K2Mn2Mo3O12 (P213)

This crystal was built from Rb2Mn2Mo3O12 (P213) by replacing Rb by K.

How was it computed?
We optimised the atoms and lattice with plane-wave r2SCAN in our DFT code, keeping the symmetry. For comparison we relaxed it with the hybrid HSE06 (our DFT code).

Computing times, on virtual CPUs of a shared AMD EPYC server
Method | k-points | One run
r2SCAN (our DFT code) | 2×2×2 | 77 s on 8 CPUs
r2SCAN (VASP) | 2×2×2 | not given
r2SCAN+rVV10 (our DFT code) | 2×2×2 | 54 s on 12 CPUs
HSE06 (our DFT code) | 2×2×2 | 4.9 min on 16 CPUs
RS-DDH (VASP) | 1×1×1 | not given
PBEsol+DMFT (w2dynamics) | 4×4×4 | not given
One run is the wall time to compute the 76-atom cell from scratch, at fixed geometry with those k-points, plus any analysis of its bands, orbitals and charges, which differs between methods. One run of RS-DDH (VASP) leaves out the run for its permittivity. DMFT's k-points and times are for primitive cells, which can have fewer atoms, and one run covers its bands and all the iterations of its loop.

A machine-learned potential finds that this structure, once disturbed, distorts and gains at least 11 meV per atom. The formation energy's elemental references include antiferromagnetic fcc Mn. Bulk K2Mn2Mo3O12 was computed with parallel spins. At its relaxed geometry under PBEsol, the lower of two antiparallel starts ends about 35 meV per magnetic atom lower, so the moment, gap and stability given are not the ground state's.

Where are the atoms?
{"space_group": "P213 (No. 198)", "abc_angstrom": [10.85, 10.85, 10.85], "angles": [90, 90, 90], "sites": [["O", "12b", 0.1058, 0.3138, 0.2598], ["O", "12b", 0.2, 0.2164, 0.5544], ["O", "12b", 0.1737, 0.4834, 0.4523], ["O", "12b", 0.0293, 0.223, 0.0339], ["Mn", "4a", 0.1151, 0.3849, 0.6151], ["Mn", "4a", 0.1606, 0.1606, 0.1606], ["K", "4a", 0.4433, 0.4433, 0.4433], ["K", "4a", 0.1795, 0.8205, 0.3205], ["Mo", "12b", 0.1165, 0.47, 0.2991]]}

What does the calculation predict?
Property | r2SCAN | HSE06
Band gap (eV) | 1.79 | 3.71
Formation energy (eV/atom) | −2.185 | −2.060
Spin moment per atom (μB) | 0.53 | 0.53
Volume per atom (Å³) | 16.81 | 17.70

In r2SCAN the valence edge is mainly Mn d and O p; the conduction edge is mainly Mo d and O p. Dynamical mean-field theory (PBEsol+DMFT in w2dynamics; U = 6.8 eV and J = 0.76 eV on Mn d; U = 3.7 eV and J = 0.53 eV on Mo d; a static U of 8 eV on O p) describes the paramagnet at 600 K. Such results depend on U and J, and a gap is typically 0.6 eV off. The paramagnet is an insulator, whose states are 66% Mn and Mo d just below the gap and 64% just above. It has a gap of about 2.6 eV and unscreened d moments of up to 4.8 μB.

What is known of its stability?
At 0 K, PBEsol in our DFT code finds it unstable in this magnetic order.